Relaxed structures: Na6OTe2

One point defect at a time was put into Na6OTe2: O interstitial; Na interstitial; Cu interstitial. The perfect cell has 27 atoms. Its lattice was held, and the atoms relaxed.

A neutral O interstitial in Na6OTe2 (P-3m1), 27-atom cell, relaxed in r2SCAN:
28
Lattice="3.4069 5.9009 5.1995 -6.8138 0 5.1995 3.4069 -5.9009 5.1995" pbc="T T T"
O 0.038 -0.069 0.089
O 2.026 -1.198 3.742
Na -0.08 -1.887 4.077
Na 1.621 1.004 4.063
Na -1.7 1.051 4.068
O -0.1 0.094 5.278
Na 1.72 -0.967 6.092
Na -1.744 -0.917 6.311
Na 3.485 -3.996 6.384
Na -0.018 2 6.387
Na 1.717 4.881 6.361
Na -5.178 -1.046 6.623
Te 3.505 1.87 6.63
Te 0.034 -3.928 6.658
Te -3.391 1.969 6.663
Te -3.082 -2.196 8.807
Te 3.472 -1.966 8.93
Te 0.029 3.915 8.943
Na 0.235 -1.944 9.186
Na -1.636 0.923 9.221
Na 1.795 0.934 9.184
Na 5.194 0.912 9.265
Na -3.325 3.868 9.343
Na -1.591 -5.154 9.372
O 0.092 -0.032 10.343
Na 0.073 1.915 11.436
Na -1.559 -1.041 11.533
Na 1.771 -0.963 11.538

A neutral O interstitial in Na6OTe2 (P-3m1), 27-atom cell, relaxed in PBEsol:
28
Lattice="3.3958 5.8816 5.189 -6.7915 0 5.189 3.3958 -5.8816 5.189" pbc="T T T"
O 0.035 -0.065 0.096
O 2.039 -1.207 3.762
Na -1.692 1.05 4.043
Na 1.63 1.002 4.05
Na -0.075 -1.892 4.063
O -0.095 0.095 5.258
Na 1.716 -0.965 6.102
Na -1.74 -0.911 6.295
Na 3.48 -3.974 6.377
Na -0.017 1.997 6.376
Na 1.704 4.869 6.358
Na -5.158 -1.041 6.622
Te 3.492 1.868 6.626
Te 0.011 -3.911 6.664
Te -3.375 1.963 6.659
Te -3.045 -2.209 8.761
Te 3.461 -1.953 8.899
Te 0.026 3.902 8.917
Na 0.23 -1.94 9.163
Na -1.642 0.909 9.187
Na 1.783 0.935 9.157
Na 5.182 0.917 9.236
Na -1.585 -5.134 9.35
Na -3.313 3.857 9.322
O 0.085 -0.034 10.318
Na 0.057 1.91 11.413
Na -1.558 -1.043 11.513
Na 1.759 -0.957 11.525

A neutral Na interstitial in Na6OTe2 (P-3m1), 27-atom cell, relaxed in r2SCAN:
{"group": "R-3", "cell": {"a": 11.802, "c": 15.599}, "sites": [["Na", "3a", 0, 0, 0], ["Na", "18f", 0.0046, 0.8131, 0.8993], ["Na", "18f", 0.006, 0.8447, 0.2363], ["Na", "18f", 0.0072, 0.1646, 0.4241], ["O", "3b", 0, 0, 0.5], ["O", "6c", 0, 0, 0.1446], ["Te", "18f", 0.002, 0.6642, 0.7388]]}

A neutral Na interstitial in Na6OTe2 (P-3m1), 27-atom cell, relaxed in PBEsol:
{"group": "R-3", "cell": {"a": 11.763, "c": 15.567}, "sites": [["Na", "3a", 0, 0, 0], ["Na", "18f", 0.0039, 0.8123, 0.8988], ["Na", "18f", 0.0054, 0.8437, 0.2372], ["Na", "18f", 0.0077, 0.1655, 0.424], ["O", "3b", 0, 0, 0.5], ["O", "6c", 0, 0, 0.1458], ["Te", "18f", 0.002, 0.6638, 0.738]]}

A neutral Cu interstitial in Na6OTe2 (P-3m1), 27-atom cell, spin-polarized, relaxed in r2SCAN:
{"group": "R-3", "cell": {"a": 11.802, "c": 15.599}, "sites": [["Cu", "3a", 0, 0, 0], ["Na", "18f", 0.0008, 0.1593, 0.4217], ["Na", "18f", 0.0121, 0.849, 0.2222], ["Na", "18f", 0.0206, 0.8154, 0.9173], ["O", "3b", 0, 0, 0.5], ["O", "6c", 0, 0, 0.1173], ["Te", "18f", 0.0061, 0.3241, 0.2547]]}

A neutral Cu interstitial in Na6OTe2 (P-3m1), 27-atom cell, spin-polarized, relaxed in PBEsol:
{"group": "R-3", "cell": {"a": 11.763, "c": 15.567}, "sites": [["Cu", "3a", 0, 0, 0], ["Na", "18f", 0.0005, 0.841, 0.5786], ["Na", "18f", 0.0126, 0.8483, 0.2226], ["Na", "18f", 0.0208, 0.8148, 0.9173], ["O", "3b", 0, 0, 0.5], ["O", "6c", 0, 0, 0.1173], ["Te", "18f", 0.0072, 0.3249, 0.2552]]}
